Relaxed structures: Zr4N5

Films of Zr4N5 with (001) faces were cut to different thicknesses. Each has the bulk's composition, and bare surfaces. The in-plane lattice was held at the bulk's, and all atoms relaxed.

Zr4N5 (C2/m), relaxed in r2SCAN+rVV10:
{"group": "C2/m", "cell": {"a": 10.758, "b": 3.218, "c": 8.106, "beta": 122.58}, "sites": [["N", "2a", 0, 0, 0], ["N", "4i", 0.1242, 0.5, 0.3767], ["N", "4i", 0.1975, 0, 0.8112], ["Zr", "4i", 0.0848, 0.5, 0.8838], ["Zr", "4i", 0.2332, 0, 0.3177]]}

The (001) surface of Zr4N5 (C2/m), 6.8 Å film, relaxed in r2SCAN:
9
Lattice="3.2238 0 0 -1.6119 5.3922 0 0 0 18.1353" pbc="T T F"
N 1.612 4.13 6.565
Zr 0 5.28 7.092
N 0 1.41 7.768
Zr 1.612 2.848 8.199
N 0 4.372 9.068
Zr 0 0.504 9.936
N 1.612 1.942 10.367
Zr 0 3.465 11.043
N 1.612 4.615 11.57

The (001) surface of Zr4N5 (C2/m), 6.8 Å film, relaxed in PBEsol:
9
Lattice="3.2027 0 0 -1.6014 5.351 0 0 0 18.1353" pbc="T T F"
N 1.601 4.087 6.574
Zr 0 5.247 7.11
N 0 1.395 7.767
Zr 1.601 2.832 8.215
N 0 4.339 9.068
Zr 0 0.495 9.92
N 1.601 1.931 10.368
Zr 0 3.431 11.026
N 1.601 4.59 11.562

The (001) surface of Zr4N5 (C2/m), 6.8 Å film, relaxed in r2SCAN+rVV10:
9
Lattice="3.2206 0 0 -1.6103 5.382 0 0 0 18.1353" pbc="T T F"
N 1.61 4.119 6.565
Zr 0 5.272 7.091
N 0 1.406 7.77
Zr 1.61 2.845 8.203
N 0 4.364 9.068
Zr 0 0.501 9.932
N 1.61 1.94 10.366
Zr 0 3.455 11.044
N 1.61 4.609 11.57

The (001) surface of Zr4N5 (C2/m), 13.6 Å film, relaxed in r2SCAN:
18
Lattice="3.2238 0 0 -1.6119 5.3922 0 0 0 24.9387" pbc="T T F"
N 1.612 4.137 6.559
Zr 0 5.3 7.06
N 0 1.416 7.775
Zr 1.612 2.884 8.216
N 0 4.363 9.024
Zr 0 0.446 9.895
N 1.612 1.954 10.352
Zr 0 3.262 11.214
N 1.612 4.7 11.639
N 0 3.024 13.3
Zr 1.612 4.462 13.724
N 1.612 0.379 14.587
Zr 0 1.886 15.044
N 1.612 3.361 15.914
Zr 0 4.84 16.723
N 0 0.916 17.164
Zr 1.612 2.424 17.879
N 0 3.587 18.379

The (001) surface of Zr4N5 (C2/m), 13.6 Å film, relaxed in PBEsol:
18
Lattice="3.2027 0 0 -1.6014 5.351 0 0 0 24.9387" pbc="T T F"
N 1.601 4.104 6.588
Zr 0 5.27 7.098
N 0 1.41 7.796
Zr 1.601 2.869 8.25
N 0 4.339 9.052
Zr 0 0.451 9.901
N 1.601 1.943 10.366
Zr 0 3.263 11.209
N 1.601 4.682 11.652
N 0 2.984 13.287
Zr 1.601 4.402 13.729
N 1.601 0.372 14.572
Zr 0 1.864 15.037
N 1.601 3.327 15.887
Zr 0 4.796 16.688
N 0 0.905 17.143
Zr 1.601 2.395 17.841
N 0 3.562 18.35

The (001) surface of Zr4N5 (C2/m), 13.6 Å film, relaxed in r2SCAN+rVV10:
18
Lattice="3.2206 0 0 -1.6103 5.382 0 0 0 24.9387" pbc="T T F"
N 1.61 4.127 6.565
Zr 0 5.293 7.065
N 0 1.413 7.782
Zr 1.61 2.88 8.226
N 0 4.355 9.031
Zr 0 0.445 9.898
N 1.61 1.95 10.356
Zr 0 3.257 11.216
N 1.61 4.694 11.642
N 0 3.015 13.297
Zr 1.61 4.453 13.723
N 1.61 0.378 14.582
Zr 0 1.883 15.04
N 1.61 3.354 15.908
Zr 0 4.83 16.713
N 0 0.915 17.157
Zr 1.61 2.417 17.874
N 0 3.583 18.373

The (001) surface of Zr4N5 (C2/m), 20.4 Å film, relaxed in r2SCAN:
27
Lattice="3.2238 0 0 -1.6119 5.3922 0 0 0 31.7422" pbc="T T F"
N 1.612 4.135 6.539
Zr 0 5.294 7.043
N 0 1.412 7.758
Zr 1.612 2.881 8.196
N 0 4.356 9.011
Zr 0 0.451 9.87
N 1.612 1.952 10.341
Zr 0 3.268 11.187
N 1.612 4.693 11.616
N 0 3.048 13.294
Zr 1.612 4.484 13.689
N 1.612 0.398 14.584
Zr 0 1.935 15.07
N 1.612 3.352 15.871
Zr 0 4.77 16.672
N 0 0.914 17.159
Zr 1.612 2.221 18.053
N 0 3.657 18.448
N 1.612 2.011 20.126
Zr 0 3.436 20.555
N 1.612 4.753 21.401
Zr 1.612 0.861 21.872
N 0 2.349 22.731
Zr 1.612 3.824 23.547
N 0 5.292 23.984
Zr 0 1.41 24.699
N 1.612 2.569 25.203

The (001) surface of Zr4N5 (C2/m), 20.4 Å film, relaxed in PBEsol:
27
Lattice="3.2027 0 0 -1.6014 5.351 0 0 0 31.7422" pbc="T T F"
N 1.601 4.1 6.589
Zr 0 5.264 7.103
N 0 1.405 7.799
Zr 1.601 2.866 8.251
N 0 4.331 9.057
Zr 0 0.454 9.897
N 1.601 1.94 10.376
Zr 0 3.266 11.207
N 1.601 4.672 11.647
N 0 3.011 13.303
Zr 1.601 4.436 13.716
N 1.601 0.395 14.59
Zr 0 1.914 15.081
N 1.601 3.327 15.871
Zr 0 4.739 16.661
N 0 0.907 17.152
Zr 1.601 2.218 18.026
N 0 3.643 18.439
N 1.601 1.981 20.095
Zr 0 3.387 20.535
N 1.601 4.713 21.366
Zr 1.601 0.848 21.845
N 0 2.323 22.685
Zr 1.601 3.788 23.491
N 0 5.249 23.944
Zr 0 1.39 24.64
N 1.601 2.553 25.153

The (001) surface of Zr4N5 (C2/m), 20.4 Å film, relaxed in r2SCAN+rVV10:
27
Lattice="3.2206 0 0 -1.6103 5.382 0 0 0 31.7422" pbc="T T F"
N 1.61 4.122 6.553
Zr 0 5.284 7.056
N 0 1.406 7.772
Zr 1.61 2.874 8.213
N 0 4.346 9.024
Zr 0 0.447 9.881
N 1.61 1.945 10.353
Zr 0 3.259 11.197
N 1.61 4.685 11.625
N 0 3.037 13.298
Zr 1.61 4.475 13.697
N 1.61 0.397 14.585
Zr 0 1.93 15.072
N 1.61 3.346 15.871
Zr 0 4.762 16.67
N 0 0.913 17.157
Zr 1.61 2.217 18.046
N 0 3.655 18.444
N 1.61 2.007 20.117
Zr 0 3.433 20.545
N 1.61 4.747 21.39
Zr 1.61 0.863 21.862
N 0 2.346 22.718
Zr 1.61 3.818 23.53
N 0 5.286 23.97
Zr 0 1.408 24.686
N 1.61 2.57 25.19
